Pt4S3Se5 (Pm)

The starting structure is that of PtSe2 (P-3m1), with 3/8 of the Se replaced by S in one ordered arrangement.

The geometry is from HSE06+D3 (VASP, 450 eV cutoff) under symmetry constraints. Single-point runs followed with r2SCAN-L (VASP) and r2SCAN (VASP). Values from r2SCAN+D3(BJ) (our DFT code) follow a separate relaxation.

Computing times, on virtual CPUs of a shared AMD EPYC server
Method | k-points | One run
HSE06+D3 (VASP) | 3×5×2 | not given
r2SCAN+D3(BJ) (our DFT code) | 6×9×3 | 3.2 min on 1 CPU
r2SCAN-L (VASP) | 6×9×3 | not given
r2SCAN (VASP) | 6×9×3 | not given
HSE12s (VASP) | 3×5×2 | not given
One run is the wall time to compute the 12-atom cell from scratch, at fixed geometry with those k-points, plus any analysis of its bands, orbitals and charges, which differs between methods. Semilocal runs correct the energies, forces and stresses of HSE06+D3 (VASP) and HSE12s (VASP) for a coarse k-mesh, and a single run's time leaves them out.

Spin-orbit coupling is left out of the properties listed below, though the crystal holds Pt. The formation energy's elemental references include the S8 molecule. HSE06+D3 (VASP): In tests on layered crystals, this functional mostly had a layer's own lattice within 1%, but put the layers 2 to 3% too far apart. r2SCAN-L is an orbital-free form of r2SCAN, which takes the density's Laplacian in place of the kinetic energy density. r2SCAN-L typically makes a semiconductor's gap 0.8 eV too narrow. The HSE06+D3 k-mesh is coarse, which can put its gap about 0.05 eV off.

The crystal is monoclinic (Pm). Its primitive cell in extended XYZ format, in Å:
12
Lattice="5.2256 0 0.0167 0 3.6388 0 0.0405 0 12.6158" pbc="T T T"
S 4.114 1.819 10.532
S 1.123 1.819 8.391
S 4.066 1.819 4.248
Se 1.403 0 11.52
Se 3.852 0 7.381
Se 1.325 0 5.3
Se 1.285 1.819 2.106
Se 3.94 0 1.052
Pt 0.077 1.819 12.577
Pt 5.232 0 9.467
Pt 5.198 1.819 6.339
Pt 5.23 0 3.207

Property | Method and value
Band gap (eV) | HSE06+D3 gives 0.46, r2SCAN+D3(BJ) gives 0.17, r2SCAN-L gives 0.19, r2SCAN gives 0.20
Formation energy (eV/atom) | r2SCAN+D3(BJ) gives −0.468
Volume per atom (Å³) | HSE06+D3 gives 19.99, r2SCAN+D3(BJ) gives 20.25

In HSE06+D3 the valence edge is mainly Se p and S p.